Relaxed structures: RuSi

In RuSi, every Si atom was replaced by Al or Ge. Each began in the structure of RuSi, and the atoms and the lattice relaxed within its symmetry.

RuGe (Pm-3m), relaxed in LDA (VASP):
{"group": "Pm-3m", "cell": {"a": 2.983}, "sites": [["Ge", "1b", 0.5, 0.5, 0.5], ["Ru", "1a", 0, 0, 0]]}

RuAl (Pm-3m), held on the lattice of RuSi, relaxed in LDA (VASP):
{"group": "Pm-3m", "cell": {"a": 2.899}, "sites": [["Al", "1b", 0.5, 0.5, 0.5], ["Ru", "1a", 0, 0, 0]]}
